Relaxed structures: HfGeO4

A uniaxial stress strained HfGeO4 along [100]. Positive strain is tensile. The atoms and the rest of the lattice relaxed, so that the only stress is the imposed one.

HfGeO4 (I41/a), -1.2% uniaxial strain along [100], relaxed in r2SCAN:
{"group": "C2/c", "cell": {"a": 6.826, "b": 10.557, "c": 4.796, "beta": 134.43}, "sites": [["Ge", "4e", 0, 0.3763, 0.25], ["Hf", "4e", 0, 0.1256, 0.75], ["O", "8f", 0.1721, 0.2933, 0.1537], ["O", "8f", 0.2322, 0.0432, 0.3082]]}

HfGeO4 (I41/a), -1.2% uniaxial strain along [100], relaxed in PBEsol:
{"group": "C2/c", "cell": {"a": 6.821, "b": 10.517, "c": 4.795, "beta": 134.4}, "sites": [["Ge", "4e", 0, 0.3765, 0.25], ["Hf", "4e", 0, 0.1257, 0.75], ["O", "8f", 0.1737, 0.2922, 0.1549], ["O", "8f", 0.2319, 0.0419, 0.3057]]}

HfGeO4 (I41/a), +1.2% uniaxial strain along [100], relaxed in r2SCAN:
{"group": "C2/c", "cell": {"a": 6.881, "b": 10.486, "c": 4.835, "beta": 134.45}, "sites": [["Ge", "4e", 0, 0.1237, 0.25], ["Hf", "4e", 0, 0.3744, 0.75], ["O", "8f", 0.1709, 0.2066, 0.1521], ["O", "8f", 0.2319, 0.4567, 0.3091]]}

HfGeO4 (I41/a), +1.2% uniaxial strain along [100], relaxed in PBEsol:
{"group": "C2/c", "cell": {"a": 6.875, "b": 10.45, "c": 4.833, "beta": 134.41}, "sites": [["Ge", "4e", 0, 0.1235, 0.25], ["Hf", "4e", 0, 0.3744, 0.75], ["O", "8f", 0.1727, 0.2077, 0.1535], ["O", "8f", 0.2315, 0.4579, 0.3064]]}

HfGeO4 (I41/a), +2.4% uniaxial strain along [100], relaxed in r2SCAN:
{"group": "C2/c", "cell": {"a": 6.899, "b": 10.454, "c": 4.816, "beta": 133.9}, "sites": [["Ge", "4e", 0, 0.1226, 0.25], ["Hf", "4e", 0, 0.3738, 0.75], ["O", "8f", 0.1693, 0.2065, 0.15], ["O", "8f", 0.2321, 0.4567, 0.3089]]}

HfGeO4 (I41/a), +2.4% uniaxial strain along [100], relaxed in PBEsol:
{"group": "C2/c", "cell": {"a": 6.888, "b": 10.419, "c": 4.813, "beta": 133.83}, "sites": [["Ge", "4e", 0, 0.1221, 0.25], ["Hf", "4e", 0, 0.3738, 0.75], ["O", "8f", 0.1711, 0.2075, 0.1514], ["O", "8f", 0.2317, 0.4579, 0.306]]}

HfGeO4 (I41/a), +2.4% uniaxial strain along [100], other dimensions held, relaxed in r2SCAN:
{"group": "C2/c", "cell": {"a": 6.948, "b": 10.521, "c": 4.854, "beta": 134.32}, "sites": [["Ge", "4e", 0, 0.3762, 0.25], ["Hf", "4e", 0, 0.1258, 0.75], ["O", "8f", 0.17, 0.294, 0.6894], ["O", "8f", 0.2316, 0.044, 0.6538]]}

HfGeO4 (I41/a), +2.4% uniaxial strain along [100], other dimensions held, relaxed in PBEsol:
{"group": "C2/c", "cell": {"a": 6.946, "b": 10.483, "c": 4.853, "beta": 134.32}, "sites": [["Ge", "4e", 0, 0.3763, 0.25], ["Hf", "4e", 0, 0.1257, 0.75], ["O", "8f", 0.1719, 0.293, 0.6918], ["O", "8f", 0.231, 0.0428, 0.6552]]}
